Relaxed structures: SnPbS2

One point defect at a time was put into SnPbS2: S vacancy (next to 6 Pb); S vacancy (next to 6 Sn); Sn-on-Pb antisite (site 1 of 2). The perfect cell has 24 atoms. Its lattice was held, and the atoms relaxed.

SnPbS2 (Pmmm), relaxed in r2SCAN (VASP):
{"group": "Pmmm", "cell": {"a": 4.167, "b": 5.896, "c": 12.522}, "sites": [["Pb", "1a", 0, 0, 0], ["Pb", "2t", 0.5, 0.5, 0.1699], ["S", "1d", 0.5, 0, 0.5], ["S", "1e", 0, 0.5, 0], ["S", "2r", 0, 0.5, 0.3391], ["S", "2s", 0.5, 0, 0.1727], ["Sn", "1h", 0.5, 0.5, 0.5], ["Sn", "2q", 0, 0, 0.3367]]}

SnPbS2 (Pmmm), relaxed in SCAN (VASP):
{"group": "Pmmm", "cell": {"a": 4.154, "b": 5.877, "c": 12.475}, "sites": [["Pb", "1a", 0, 0, 0], ["Pb", "2t", 0.5, 0.5, 0.1695], ["S", "1d", 0.5, 0, 0.5], ["S", "1e", 0, 0.5, 0], ["S", "2r", 0, 0.5, 0.3385], ["S", "2s", 0.5, 0, 0.172], ["Sn", "1h", 0.5, 0.5, 0.5], ["Sn", "2q", 0, 0, 0.3362]]}

A neutral S vacancy (next to 6 Pb) in SnPbS2 (Pmmm), 24-atom cell, relaxed in r2SCAN (VASP):
{"group": "Fmmm", "cell": {"a": 8.333, "b": 11.792, "c": 25.045}, "sites": [["Pb", "8h", 0, 0.2438, 0], ["Pb", "16n", 0.2425, 0, 0.0821], ["S", "4b", 0, 0, 0.5], ["S", "8f", 0.25, 0.25, 0.25], ["S", "8i", 0, 0, 0.1695], ["S", "8i", 0, 0, 0.3334], ["S", "16j", 0.25, 0.25, 0.0858], ["Sn", "8d", 0.25, 0, 0.25], ["Sn", "16m", 0, 0.2487, 0.3321]]}

A neutral S vacancy (next to 6 Pb) in SnPbS2 (Pmmm), 24-atom cell, relaxed in PBEsol (VASP):
{"group": "Fmmm", "cell": {"a": 8.228, "b": 11.649, "c": 24.747}, "sites": [["Pb", "8h", 0, 0.2443, 0], ["Pb", "16n", 0.2423, 0, 0.0823], ["S", "4b", 0, 0, 0.5], ["S", "8f", 0.25, 0.25, 0.25], ["S", "8i", 0, 0, 0.1697], ["S", "8i", 0, 0, 0.3339], ["S", "16j", 0.25, 0.25, 0.0859], ["Sn", "8d", 0.25, 0, 0.25], ["Sn", "16m", 0, 0.2494, 0.3321]]}

A neutral S vacancy (next to 6 Sn) in SnPbS2 (Pmmm), 24-atom cell, relaxed in r2SCAN (VASP):
{"group": "Fmmm", "cell": {"a": 8.333, "b": 11.792, "c": 25.045}, "sites": [["Pb", "8d", 0.25, 0, 0.25], ["Pb", "16m", 0, 0.2488, 0.1645], ["S", "4b", 0, 0, 0.5], ["S", "8f", 0.25, 0.25, 0.25], ["S", "8i", 0, 0, 0.1639], ["S", "8i", 0, 0, 0.3416], ["S", "16j", 0.25, 0.25, 0.0803], ["Sn", "8h", 0, 0.2432, 0], ["Sn", "16n", 0.247, 0, 0.0795]]}

A neutral S vacancy (next to 6 Sn) in SnPbS2 (Pmmm), 24-atom cell, relaxed in PBEsol (VASP):
{"group": "Fmmm", "cell": {"a": 8.228, "b": 11.649, "c": 24.747}, "sites": [["Pb", "8d", 0.25, 0, 0.25], ["Pb", "16m", 0, 0.2497, 0.1647], ["S", "4b", 0, 0, 0.5], ["S", "8f", 0.25, 0.25, 0.25], ["S", "8i", 0, 0, 0.1634], ["S", "8i", 0, 0, 0.3419], ["S", "16j", 0.25, 0.25, 0.0802], ["Sn", "8h", 0, 0.2441, 0], ["Sn", "16n", 0.2444, 0, 0.0793]]}

A neutral Sn-on-Pb antisite (site 1 of 2) in SnPbS2 (Pmmm), 24-atom cell, relaxed in r2SCAN (VASP):
{"group": "Fmmm", "cell": {"a": 8.333, "b": 11.792, "c": 25.045}, "sites": [["Pb", "4a", 0, 0, 0], ["Pb", "16j", 0.25, 0.25, 0.0846], ["S", "8d", 0.25, 0, 0.25], ["S", "8h", 0, 0.2467, 0.5], ["S", "16m", 0, 0.2495, 0.1695], ["S", "16n", 0.2466, 0, 0.4151], ["Sn", "4b", 0, 0, 0.5], ["Sn", "8f", 0.25, 0.25, 0.25], ["Sn", "8i", 0, 0, 0.1683], ["Sn", "8i", 0, 0, 0.3325]]}

A neutral Sn-on-Pb antisite (site 1 of 2) in SnPbS2 (Pmmm), 24-atom cell, relaxed in PBEsol (VASP):
{"group": "Fmmm", "cell": {"a": 8.228, "b": 11.649, "c": 24.747}, "sites": [["Pb", "4a", 0, 0, 0], ["Pb", "16j", 0.25, 0.25, 0.0846], ["S", "8d", 0.25, 0, 0.25], ["S", "8h", 0, 0.2463, 0.5], ["S", "16m", 0, 0.2494, 0.1695], ["S", "16n", 0.2464, 0, 0.415], ["Sn", "4b", 0, 0, 0.5], ["Sn", "8f", 0.25, 0.25, 0.25], ["Sn", "8i", 0, 0, 0.1677], ["Sn", "8i", 0, 0, 0.332]]}

A neutral Sn-on-Pb antisite (site 1 of 2) in SnPbS2 (Pmmm), 24-atom cell, relaxed in SCAN (VASP):
{"group": "Fmmm", "cell": {"a": 8.308, "b": 11.754, "c": 24.949}, "sites": [["Pb", "4a", 0, 0, 0], ["Pb", "16j", 0.25, 0.25, 0.0844], ["S", "8d", 0.25, 0, 0.25], ["S", "8h", 0, 0.2474, 0.5], ["S", "16m", 0, 0.2496, 0.1692], ["S", "16n", 0.2474, 0, 0.4153], ["Sn", "4b", 0, 0, 0.5], ["Sn", "8f", 0.25, 0.25, 0.25], ["Sn", "8i", 0, 0, 0.1679], ["Sn", "8i", 0, 0, 0.3326]]}
